CaNi2B2O7 (R-3c)

The starting structure is that of CaAl2B2O7 (R-3c), with Al replaced by Ni.

Method
VASP relaxed the atoms and the lattice in PBE+U, with PBE PAW potentials (B, O, Ca_pv, Ni_pv), a 520 eV cutoff, Gaussian smearing of 0.05 eV, U = 6.2 eV on Ni d and 5×5×5 k-points along the computed cell's own vectors. r2SCAN was run once at that geometry, with no U, from the same starting spins. The spins are collinear and spin–orbit coupling is left out, so no moment has an orbital part. An atom's moment is the part within a sphere round it, so the atoms' moments needn't add up to the cell's. In a test, such moments on V to Ni lay typically 0.2 to 0.4 μB from measured ordered moments. In a test, a search of spin orders like the one below ended with antiparallel spins for three in four known antiferromagnets, and with parallel ones for seven in eight ferromagnets.

Computing times, on virtual CPUs of a shared Intel Xeon server
Method | k-points | Work | Runs | Total CPU time
PBE+U (VASP) | 5×5×5 | 1 cell of 24 atoms, relaxed | 12 | 12 h
r2SCAN (VASP) | 5×5×5 | 1 cell of 24 atoms, fixed geometry | 1 | 1.9 h
A total includes any relaxation, mostly from another method's geometry, and further runs for band edges, spin states, other properties or references, whose cells and meshes can differ.

The PBE+U formation energy is against the pure elements, each relaxed by the same method but with no U on Ni. It includes the fitted corrections of Wang et al. (2021) that the Materials Project uses: −0.687 eV for each O and −2.541 eV for each Ni. In a test on known compounds, such values lay typically 0.05 eV per atom from measured enthalpies, and over 0.18 in one case of ten. It doesn't show whether the crystal is stable against other compounds.

Results
Property | Method and value
Net spin moment of the 24-atom cell | PBE+U gives 0.00 μB, r2SCAN gives 0.00 μB
Formation energy | PBE+U gives −2.136 eV/atom
Volume | PBE+U gives 13.92 Å³ per atom

In PBE+U the state given has antiparallel spins that cancel, and a gap at the computed k-points. Its spins started with sizes of 1 μB on Ni. The crystal was first relaxed from a start with parallel spins, and two other patterns of signs were then tried at that geometry. The lower lay 138 meV per atom of Ni below the first state, so it was relaxed in its turn and is the one given. The first had parallel spins, with a net moment of 12.00 μB for this cell. An order that wasn't tried may lie lower. The relaxation kept the symmetry of the atoms and their starting spins. Any distortions of under 0.02 Å were then averaged out.

Structure
The crystal is trigonal (R-3c). Its 24-atom cell in extended XYZ format, in Å:
24
Lattice="2.4658 4.2709 0 -2.4658 4.2709 0 0 -2.8473 15.8602" pbc="T T T"
B 0 2.847 1.528
B 0 0 6.402
B 0 2.847 14.332
B 0 5.695 9.458
O -1.085 1.347 9.41
O 0.625 4.081 1.48
O -0.625 1.613 14.38
O 0.757 1.158 6.45
O 1.085 4.347 6.45
O 1.841 2.658 9.41
O -1.381 2.771 1.48
O 1.381 2.924 14.38
O 0.757 1.689 1.48
O -1.841 3.037 6.45
O -0.757 4.537 9.41
O 0 5.695 3.965
O -0.757 4.005 14.38
O 0 0 11.895
Ca 0 0 0
Ca 0 2.847 7.93
Ni 0 5.695 2.221
Ni 0 0 10.151
Ni 0 0 13.639
Ni 0 5.695 5.709

Spin moments in μB, in the same order of atoms:
PBE+U: 0.01 −0.01 −0.01 0.01 0.14 0.14 −0.14 −0.14 −0.14 0.14 0.14 −0.14 0.14 −0.14 0.14 0.00 −0.14 0.00 0.00 0.00 2.06 2.06 −2.06 −2.06
r2SCAN: 0.00 0.00 0.00 0.00 0.16 0.16 −0.16 −0.16 −0.16 0.16 0.16 −0.16 0.16 −0.16 0.16 0.00 −0.16 0.00 0.00 0.00 1.85 1.85 −1.85 −1.85